Computed properties of ZrW2SeS5 (Cm)

ZrW2SeS5 was derived from ZrSn2Se6 (P-31m; itself made from SnSe2 by substitution) by replacing Sn by Hf, then replacing 83.3% of the Se by S in an ordered pattern, then replacing Hf by W.

Structure relaxed by r2SCAN+rVV10 in the program VASP.

Computing times, on virtual CPUs of a shared Intel Xeon server
Method | k-points | One run
r2SCAN+rVV10 (VASP) | 6×6×5 | not given
r2SCAN (GPAW) | 6×6×5 | 3.2 min on 8 CPUs
OFR2 (VASP) | 6×6×5 | not given
HSE12 (VASP) | 3×3×3 | not given
HSE06 (VASP) | 3×3×3 | not given
One run is the wall time to compute the 9-atom cell from scratch, at fixed geometry with those k-points, plus any analysis of its bands, orbitals and charges, which differs between methods.

A machine-learned potential finds that this structure, once disturbed, distorts and gains at least 25 meV per atom. The formation energy's elemental references include the S8 molecule. The density of states is a broadened average over interpolated bands, and can be 20% or more from the value at the Fermi level itself.

The crystal is monoclinic (Cm). Its primitive cell in extended XYZ format, in Å:
9
Lattice="5.9569 0.1232 -0.0062 -2.8717 4.9739 0.0124 -0.0046 0.008 5.9791" pbc="T T T"
S 1.062 1.76 4.447
S -1.042 1.805 1.378
S 2.033 3.332 1.584
S 1.03 5.057 4.453
S -0.817 5.003 1.59
Se -1.854 3.211 4.44
Zr -0.006 0.01 0.034
W 2.808 1.614 0.025
W 0.284 3.473 0.031

Property | r2SCAN+rVV10
Formation energy (eV/atom) | −0.962
Volume per atom (Å³) | 19.92
Density of states at E_F (states/eV per atom) | 0.58

It has no band gap in r2SCAN+rVV10, and the states at the Fermi level are mainly W d and S p.